Relaxed structures: PdNi5Sn2

Shear strain was applied to PdNi5Sn2 between [100] and [010]. The strain is the decrease of the right angle between them, in hundredths of a radian. Indices refer to the conventional cell of the ordered crystal (Pmm2). Only the atoms relaxed in the strained cells.

PdNi5Sn2 (Pmm2), +2.25% shear strain between [100] and [010], relaxed in PBE (VASP):
{"group": "P2", "cell": {"a": 4.332, "b": 4.573, "c": 5.506, "beta": 91.29}, "sites": [["Ni", "1c", 0.5, 0.6924, 0], ["Ni", "2e", 0.0008, 0.8239, 0.7629], ["Ni", "2e", 0.4995, 0.1692, 0.2402], ["Pd", "1b", 0, 0.3078, 0.5], ["Sn", "1a", 0, 0.3251, 0], ["Sn", "1d", 0.5, 0.6886, 0.5]]}

PdNi5Sn2 (Pmm2), +4.5% shear strain between [100] and [010], relaxed in PBE (VASP):
{"group": "P2", "cell": {"a": 4.333, "b": 4.573, "c": 5.508, "beta": 92.58}, "sites": [["Ni", "1c", 0.5, 0.6911, 0], ["Ni", "2e", 0.0017, 0.8252, 0.7631], ["Ni", "2e", 0.499, 0.1678, 0.2402], ["Pd", "1b", 0, 0.3089, 0.5], ["Sn", "1a", 0, 0.3264, 0], ["Sn", "1d", 0.5, 0.6877, 0.5]]}

PdNi5Sn2 (Pmm2), +6.75% shear strain between [100] and [010], relaxed in PBE (VASP):
{"group": "P2", "cell": {"a": 4.334, "b": 4.573, "c": 5.509, "beta": 93.87}, "sites": [["Ni", "1c", 0.5, 0.6888, 0], ["Ni", "2e", 0.0027, 0.8272, 0.7633], ["Ni", "2e", 0.4986, 0.1656, 0.2402], ["Pd", "1b", 0, 0.3107, 0.5], ["Sn", "1a", 0, 0.3284, 0], ["Sn", "1d", 0.5, 0.6863, 0.5]]}
